Relaxed structures: Ti4Al2CN

Biaxial strain was applied to Ti4Al2CN in the (0001) plane. Positive strain is tensile. The atoms and the rest of the lattice relaxed, so that the only stress is the imposed one.

Ti4Al2CN (P-3m1), +0.75% biaxial strain in the (0001) plane, relaxed in PBE (GPAW):
{"group": "P-3m1", "cell": {"a": 3.058, "c": 13.61}, "sites": [["Al", "2d", "1/3", "2/3", 0.7481], ["C", "1a", 0, 0, 0], ["N", "1b", 0, 0, 0.5], ["Ti", "2d", "1/3", "2/3", 0.0848], ["Ti", "2d", "1/3", "2/3", 0.4167]]}

Ti4Al2CN (P-3m1), +1.5% biaxial strain in the (0001) plane, relaxed in PBE (GPAW):
{"group": "P-3m1", "cell": {"a": 3.081, "c": 13.549}, "sites": [["Al", "2d", "1/3", "2/3", 0.748], ["C", "1a", 0, 0, 0], ["N", "1b", 0, 0, 0.5], ["Ti", "2d", "1/3", "2/3", 0.0846], ["Ti", "2d", "1/3", "2/3", 0.4171]]}

Ti4Al2CN (P-3m1), +2.25% biaxial strain in the (0001) plane, relaxed in PBE (GPAW):
{"group": "P-3m1", "cell": {"a": 3.104, "c": 13.493}, "sites": [["Al", "2d", "1/3", "2/3", 0.7479], ["C", "1a", 0, 0, 0], ["N", "1b", 0, 0, 0.5], ["Ti", "2d", "1/3", "2/3", 0.0845], ["Ti", "2d", "1/3", "2/3", 0.4175]]}

Ti4Al2CN (P-3m1), +2.25% biaxial strain in the (0001) plane, other dimensions held, relaxed in PBE (GPAW):
{"group": "P-3m1", "cell": {"a": 3.104, "c": 13.674}, "sites": [["Al", "2d", "1/3", "2/3", 0.7478], ["C", "1a", 0, 0, 0], ["N", "1b", 0, 0, 0.5], ["Ti", "2d", "1/3", "2/3", 0.0838], ["Ti", "2d", "1/3", "2/3", 0.418]]}
